Relaxed structures: Sn2PtS4Se2

Hydrostatic pressure was applied to Sn2PtS4Se2. The atoms and the lattice relaxed at each pressure.

Sn2PtS4Se2 (P3m1), at 1 GPa, relaxed in PBE+D3(BJ) (GPAW):
{"group": "P3m1", "cell": {"a": 3.69, "c": 16.064}, "sites": [["Pt", "1a", 0, 0, 0.6597], ["S", "1b", "1/3", "2/3", 0.2575], ["S", "1b", "1/3", "2/3", 0.587], ["S", "1b", "1/3", "2/3", 0.8938], ["S", "1c", "2/3", "1/3", 0.4396], ["Se", "1c", "2/3", "1/3", 0.0869], ["Se", "1c", "2/3", "1/3", 0.7404], ["Sn", "1a", 0, 0, 0.3492], ["Sn", "1a", 0, 0, 0.986]]}

Sn2PtS4Se2 (P3m1), at 2 GPa, relaxed in PBE+D3(BJ) (GPAW):
{"group": "P3m1", "cell": {"a": 3.684, "c": 15.751}, "sites": [["Pt", "1a", 0, 0, 0.6595], ["S", "1b", "1/3", "2/3", 0.2561], ["S", "1b", "1/3", "2/3", 0.5855], ["S", "1b", "1/3", "2/3", 0.892], ["S", "1c", "2/3", "1/3", 0.4413], ["Se", "1c", "2/3", "1/3", 0.0885], ["Se", "1c", "2/3", "1/3", 0.7418], ["Sn", "1a", 0, 0, 0.3494], ["Sn", "1a", 0, 0, 0.9859]]}

Sn2PtS4Se2 (P3m1), at 3 GPa, relaxed in PBE+D3(BJ) (GPAW):
{"group": "P3m1", "cell": {"a": 3.68, "c": 15.481}, "sites": [["Pt", "1a", 0, 0, 0.6599], ["S", "1b", "1/3", "2/3", 0.2547], ["S", "1b", "1/3", "2/3", 0.5847], ["S", "1b", "1/3", "2/3", 0.8901], ["S", "1c", "2/3", "1/3", 0.4427], ["Se", "1c", "2/3", "1/3", 0.0895], ["Se", "1c", "2/3", "1/3", 0.7434], ["Sn", "1a", 0, 0, 0.3496], ["Sn", "1a", 0, 0, 0.9854]]}

Sn2PtS4Se2 (P3m1), at 4 GPa, relaxed in PBE+D3(BJ) (GPAW):
{"group": "P3m1", "cell": {"a": 3.674, "c": 15.276}, "sites": [["Pt", "1a", 0, 0, 0.6594], ["S", "1b", "1/3", "2/3", 0.2539], ["S", "1b", "1/3", "2/3", 0.5834], ["S", "1b", "1/3", "2/3", 0.8891], ["S", "1c", "2/3", "1/3", 0.4439], ["Se", "1c", "2/3", "1/3", 0.0909], ["Se", "1c", "2/3", "1/3", 0.744], ["Sn", "1a", 0, 0, 0.3499], ["Sn", "1a", 0, 0, 0.9856]]}
